Relaxed structures: HfPtSi

The amount of Co in HfPtSi was varied, by putting it in place of one Pt atom in cells of 24 and 12 atoms. In each cell the atoms and the lattice relaxed.

Co substituting for Pt in HfPtSi (F-43m), 12.5% Co, relaxed in PBE (Quantum ESPRESSO):
{"group": "F-43m", "cell": {"a": 12.14}, "sites": [["Co", "4a", 0, 0, 0], ["Hf", "16e", 0.1199, 0.1199, 0.8801], ["Hf", "16e", 0.1253, 0.1253, 0.3747], ["Pt", "4b", 0, 0, 0.5], ["Pt", "24g", 0.0003, 0.25, 0.75], ["Si", "16e", 0.1206, 0.1206, 0.1206], ["Si", "16e", 0.126, 0.126, 0.626]]}

Co substituting for Pt in HfPtSi (F-43m), 25% Co, relaxed in PBE (Quantum ESPRESSO):
{"group": "P-43m", "cell": {"a": 6.033}, "sites": [["Co", "1b", 0.5, 0.5, 0.5], ["Hf", "4e", 0.2599, 0.2599, 0.7401], ["Pt", "3d", 0, 0, 0.5], ["Si", "4e", 0.2579, 0.2579, 0.2579]]}
